Relaxed structures: Sr2SnBiP2

Films of Sr2SnBiP2 with (110) faces were cut to different thicknesses. Each has the bulk's composition, and bare surfaces. The in-plane lattice was held at the bulk's, and all atoms relaxed.

The (110) surface of Sr2SnBiP2 (P4mm), 6.3 Å film, relaxed in PBE:
12
Lattice="9.112 0 0 0 6.2862 0 0 0 16.143" pbc="T T F"
Bi 0.469 0 6.19
P 3.032 0 6.488
P 6.151 3.143 6.533
Sr 5.999 0 6.58
Sr 3.057 3.143 6.628
Sn 8.628 3.143 6.872
Sn 8.628 0 9.271
Sr 3.057 0 9.515
P 6.151 0 9.61
Sr 5.999 3.143 9.563
P 3.032 3.143 9.655
Bi 0.469 3.143 9.953

The (110) surface of Sr2SnBiP2 (P4mm), 9.4 Å film, relaxed in PBE:
18
Lattice="9.112 0 0 0 6.2862 0 0 0 19.286" pbc="T T F"
P 3.055 0 6.473
P 6.134 3.143 6.487
Sn 8.617 3.143 6.503
Bi 0.502 0 6.564
Sr 6 0 6.635
Sr 3.075 3.143 6.618
Sr 2.984 0 9.643
P 6.148 0 9.643
Sn 8.671 0 9.643
Bi 0.392 3.143 9.643
P 3.001 3.143 9.643
Sr 6.046 3.143 9.643
Bi 0.502 0 12.722
Sr 6 0 12.651
Sr 3.075 3.143 12.668
P 3.055 0 12.813
P 6.134 3.143 12.799
Sn 8.617 3.143 12.783

The (110) surface of Sr2SnBiP2 (P4mm), 12.6 Å film, relaxed in PBE:
24
Lattice="9.112 0 0 0 6.2862 0 0 0 22.4291" pbc="T T F"
Sn 8.612 3.143 6.398
P 3.043 0 6.5
P 6.133 3.143 6.505
Bi 0.487 0 6.628
Sr 6.002 0 6.649
Sr 3.079 3.143 6.599
Bi 0.435 3.143 9.495
P 3.021 3.143 9.631
Sr 3.018 0 9.656
P 6.146 0 9.653
Sn 8.662 0 9.712
Sr 6.033 3.143 9.651
Sn 8.662 3.143 12.717
P 3.021 0 12.798
Sr 6.033 0 12.778
Sr 3.018 3.143 12.773
P 6.146 3.143 12.776
Bi 0.435 0 12.934
Sr 3.079 0 15.83
Bi 0.487 3.143 15.801
Sr 6.002 3.143 15.78
P 6.133 0 15.924
P 3.043 3.143 15.929
Sn 8.612 0 16.031
